Relaxed structures: Sr2TiRuO6

In Sr2TiRuO6, every Sr atom was replaced by Ca, Ba or Pb. Each began in the structure of Sr2TiRuO6, and the atoms and the lattice relaxed within its symmetry.

Ba2TiRuO6 (Fm-3m), spin-polarized, relaxed in PBE:
{"group": "Fm-3m", "cell": {"a": 8.043}, "sites": [["Ba", "8c", 0.25, 0.25, 0.25], ["O", "24e", 0, 0, 0.2486], ["Ru", "4b", 0, 0, 0.5], ["Ti", "4a", 0, 0, 0]]}
